Crystal record: YPt2Cu2 (I4/mmm)

The starting structure is a calculated one from the Alexandria database (agm002919546).

We optimised the atoms and lattice with plane-wave r2SCAN in our DFT code, keeping the symmetry. We then ran the hybrid HSE06 (our DFT code) on the result. For comparison we relaxed it with PBEsol (our DFT code) and the machine-learned potential MACE-MPA-0.

Computing times, on virtual CPUs of a shared AMD EPYC server
Method | k-points | One run
r2SCAN (our DFT code) | 9×9×9 | 33 s on 1 CPU
r2SCAN (GPAW) | 9×9×9 | not given
PBEsol (our DFT code) | 9×9×9 | 25 s on 1 CPU
r2SCAN+SOC (our DFT code) | 9×9×9 | 61 s on 1 CPU
mTASK (VASP) | 9×9×9 | not given
HSE06 (our DFT code) | 9×9×9 | 30 s on 8 CPUs
HSE12s (our DFT code) | 9×9×9 | 33 s on 8 CPUs
MACE-MPA-0 | n/a | under 1 s on 1 CPU
One run is the wall time to compute the 5-atom cell from scratch, at fixed geometry with those k-points, plus any analysis of its bands, orbitals and charges, which differs between methods.

HSE06 tends to make a metal's bands too wide and its moments too large, so a GGA is often nearer to measurement. The density of states is a broadened average over interpolated bands, and can be 20% or more from the value at the Fermi level itself.

The crystal is tetragonal, I4/mmm (No. 139), with a = 3.771 Å, c = 12.105 Å. Its sites are Cu 4d (0, 1/2, 1/4); Y 2a (0, 0, 0); Pt 4e (0, 0, 0.3909).

Property | Method and value
Formation energy (eV/atom) | r2SCAN gives −0.645, PBEsol gives −0.537, MACE-MPA-0 gives −0.579
Volume per atom (Å³) | r2SCAN gives 17.21, PBEsol gives 16.85, MACE-MPA-0 gives 17.58
Bulk modulus (GPa) | PBEsol gives 145, MACE-MPA-0 gives 124
Density of states at E_F (states/eV per atom) | r2SCAN gives 0.31, HSE06 gives 0.23, PBEsol gives 0.34
Shear modulus (GPa) | PBEsol gives 36, MACE-MPA-0 gives 31
Debye temperature from elasticity (K) | PBEsol gives 228, MACE-MPA-0 gives 212
Highest phonon at Γ (cm⁻¹) | PBEsol gives 202, MACE-MPA-0 gives 186

It has no band gap in r2SCAN. It has none in HSE06 or HSE12s either.

At 0 K, PBEsol finds no imaginary vibration at the zone centre.